Relaxed structures: TaVCN

Biaxial strain was applied to TaVCN in the (10-10) plane. Positive strain is tensile. The atoms and the rest of the lattice relaxed, so that the only stress is the imposed one.

TaVCN (P3m1), relaxed in PBEsol (VASP):
{"group": "P3m1", "cell": {"a": 2.887, "c": 5.488}, "sites": [["C", "1a", 0, 0, 0.5158], ["N", "1a", 0, 0, 0.9872], ["Ta", "1c", "2/3", "1/3", 0.25], ["V", "1c", "2/3", "1/3", 0.7471]]}

TaVCN (P3m1), relaxed in PBE (SIESTA):
{"group": "P3m1", "cell": {"a": 2.919, "c": 5.542}, "sites": [["C", "1a", 0, 0, 0.5143], ["N", "1a", 0, 0, 0.9887], ["Ta", "1c", "2/3", "1/3", 0.2507], ["V", "1c", "2/3", "1/3", 0.7463]]}

TaVCN (P3m1), +1.5% biaxial strain in the (10-10) plane, relaxed in PBEsol (VASP):
{"group": "Cm", "cell": {"a": 4.955, "b": 2.93, "c": 5.57, "beta": 90.05}, "sites": [["C", "2a", 0.3317, 0, 0.4843], ["N", "2a", 0.3337, 0, 0.0123], ["Ta", "2a", 0.1685, 0.5, 0.7502], ["V", "2a", 0.1661, 0.5, 0.2533]]}

TaVCN (P3m1), +1.5% biaxial strain in the (10-10) plane, relaxed in PBE (SIESTA):
{"group": "Cm", "cell": {"a": 5.013, "b": 2.963, "c": 5.625, "beta": 90.05}, "sites": [["C", "2a", 0.3317, 0, 0.4857], ["N", "2a", 0.3338, 0, 0.0108], ["Ta", "2a", 0.1685, 0.5, 0.7495], ["V", "2a", 0.166, 0.5, 0.2541]]}

TaVCN (P3m1), +3% biaxial strain in the (10-10) plane, relaxed in PBEsol (VASP):
{"group": "Cm", "cell": {"a": 4.914, "b": 2.973, "c": 5.652, "beta": 90.12}, "sites": [["C", "2a", 0.3301, 0, 0.4843], ["N", "2a", 0.3343, 0, 0.0116], ["Ta", "2a", 0.1702, 0.5, 0.7504], ["V", "2a", 0.1653, 0.5, 0.2537]]}

TaVCN (P3m1), +3% biaxial strain in the (10-10) plane, relaxed in PBE (SIESTA):
{"group": "Cm", "cell": {"a": 4.971, "b": 3.007, "c": 5.709, "beta": 90.14}, "sites": [["C", "2a", 0.3301, 0, 0.4857], ["N", "2a", 0.3347, 0, 0.01], ["Ta", "2a", 0.1701, 0.5, 0.7497], ["V", "2a", 0.1652, 0.5, 0.2546]]}

TaVCN (P3m1), +4.5% biaxial strain in the (10-10) plane, relaxed in PBEsol (VASP):
{"group": "Cm", "cell": {"a": 4.873, "b": 3.017, "c": 5.734, "beta": 90.21}, "sites": [["C", "2a", 0.3286, 0, 0.4843], ["N", "2a", 0.3353, 0, 0.0108], ["Ta", "2a", 0.1718, 0.5, 0.7506], ["V", "2a", 0.1643, 0.5, 0.2543]]}

TaVCN (P3m1), +4.5% biaxial strain in the (10-10) plane, relaxed in PBE (SIESTA):
{"group": "Cm", "cell": {"a": 4.931, "b": 3.051, "c": 5.792, "beta": 90.25}, "sites": [["C", "2a", 0.3286, 0, 0.4858], ["N", "2a", 0.3359, 0, 0.0091], ["Ta", "2a", 0.1715, 0.5, 0.7499], ["V", "2a", 0.164, 0.5, 0.2552]]}

TaVCN (P3m1), +4.5% biaxial strain in the (10-10) plane, other dimensions held, relaxed in PBEsol (VASP):
{"group": "Cm", "cell": {"a": 5.0, "b": 3.017, "c": 5.734, "beta": 90.0}, "sites": [["C", "2a", 0.3304, 0, 0.5147], ["N", "2a", 0.3353, 0, 0.9905], ["Ta", "2a", 0.1698, 0.5, 0.2496], ["V", "2a", 0.1646, 0.5, 0.7452]]}

TaVCN (P3m1), +4.5% biaxial strain in the (10-10) plane, other dimensions held, relaxed in PBE (SIESTA):
{"group": "Cm", "cell": {"a": 5.057, "b": 3.051, "c": 5.792, "beta": 90.0}, "sites": [["C", "2a", 0.1696, 0.5, 0.4868], ["N", "2a", 0.1643, 0.5, 0.0079], ["Ta", "2a", 0.3303, 0, 0.7496], ["V", "2a", 0.3358, 0, 0.2557]]}
